Sr4PSbCl2 (P2/m)

Sr4PSbCl2 was built from Sr4PSbI2 (P2/m) by replacing I by Cl.

How was it computed?
VASP relaxed the cell in HSE06, with PBE PAW potentials (P, Cl, Sr_sv, Sb_GW), a 450 eV cutoff, Gaussian smearing of 0.02 eV, 25% exact exchange screened at 0.2 1/Å, and energies, forces and stresses corrected to twice the k-points along each axis by r2SCAN's change. A copy was also relaxed with r2SCAN (VASP).

Computing times, on virtual CPUs of a shared Intel Xeon server
Method | k-points | One run
HSE06 (VASP) | 2×3×2 | not given
r2SCAN (VASP) | 4×6×4 | not given
SCAN (GPAW) | 4×6×4 | 8.7 min on 4 CPUs
TM (VASP) | 4×6×4 | not given
DSH (VASP) | 2×3×2 | not given
One run is the wall time to compute the 8-atom cell from scratch, at fixed geometry with those k-points, plus any analysis of its bands, orbitals and charges, which differs between methods. One run of DSH (VASP) leaves out the run for its permittivity. Semilocal runs correct the energies, forces and stresses of HSE06 (VASP) for a coarse k-mesh, and a single run's time leaves them out.

Spin-orbit coupling is left out of the properties listed below, though the crystal holds Sb. The formation energy's elemental references include orthorhombic P. The HSE06 k-mesh is coarse, which can put its gap about 0.1 eV off.

What does the calculation predict?
Band gap (eV): HSE06 gives 1.63, r2SCAN gives 1.23
Formation energy (eV/atom): HSE06 gives −1.717, r2SCAN gives −1.850
Volume per atom (Å³): HSE06 gives 32.83, r2SCAN gives 32.57
Bulk modulus (GPa): HSE06 gives 27, r2SCAN gives 29

In HSE06 the gap is direct; the valence edge is mainly Sb p. PBEsol in the program VASP disagrees on the band gap, giving 0.79 eV. TM typically makes a semiconductor's gap 1.0 eV too narrow. TM in the program VASP disagrees on the band gap, giving 0.82 eV.

What is known of its stability?
At 0 K, PBEsol in the program VASP finds no imaginary vibration at the zone centre.

Where are the atoms?
data_Sr4PSbCl2
_symmetry_space_group_name_H-M 'P2/m'
_symmetry_Int_Tables_number 10
_cell_length_a 7.672
_cell_length_b 4.578
_cell_length_c 7.994
_cell_angle_alpha 90
_cell_angle_beta 110.68
_cell_angle_gamma 90
loop_
_atom_site_label
_atom_site_fract_x
_atom_site_fract_y
_atom_site_fract_z
P1 0 0.5 0.5
Sr1 0.223 0 0.7307
Sr2 0.2266 0.5 0.2592
Sb1 0 0 0
Cl1 0.5 0.5 0
Cl2 0.5 0 0.5